Monoclinic CuCN2 from first principles

CuCN2 was built from HgCN2 (P21/c) by replacing Hg by Cu.

We optimised the atoms and lattice with plane-wave rVV10 in our DFT code, keeping the symmetry. For comparison we relaxed it with r2SCAN+rVV10 (our DFT code).

Computing times, on virtual CPUs of a shared AMD EPYC server
Method | k-points | One run
rVV10 (our DFT code) | 6×4×5 | 49 s on 1 CPU
r2SCAN+rVV10 (our DFT code) | 6×4×5 | 52 s on 1 CPU
HSE06 (VASP) | 3×2×3 | not given
HSE12 (VASP) | 3×2×3 | not given
One run is the wall time to compute the 16-atom cell from scratch, at fixed geometry with those k-points, plus any analysis of its bands, orbitals and charges, which differs between methods.

The formation energy's elemental references include diamond-cubic C. The density of states is a broadened average over interpolated bands, and can be 20% or more from the value at the Fermi level itself. The geometry comes from the rVV10 functional, which tends to make lattice constants too large, by up to about 3%.

Property | Method and value
Formation energy (eV/atom) | rVV10 gives 0.278, r2SCAN+rVV10 gives 0.275
Volume per atom (Å³) | rVV10 gives 10.62, r2SCAN+rVV10 gives 10.01
Bulk modulus (GPa) | rVV10 gives 88, r2SCAN+rVV10 gives 105
Density of states within 0.4 eV of E_F (states/eV per atom) | rVV10 gives 0.43, r2SCAN+rVV10 gives 0.42
Shear modulus (GPa) | rVV10 gives 31, r2SCAN+rVV10 gives 35
Debye temperature from elasticity (K) | rVV10 gives 421, r2SCAN+rVV10 gives 444

It has no band gap in rVV10, and the states at the Fermi level are mainly Cu d and N p.

At 0 K, rVV10 finds no imaginary vibration at the zone centre. In rVV10 it is unstable against its elements.

{"space_group": "P21/c (No. 14)", "abc_angstrom": [5.145, 6.516, 5.52], "angles": [90, 113.36, 90], "sites": [["C", "4e", 0.4693, 0.126, 0.2619], ["N", "4e", 0.2023, 0.1312, 0.1655], ["N", "4e", 0.2728, 0.6192, 0.1495], ["Cu", "4e", 0.0067, 0.8776, 0.2511]]}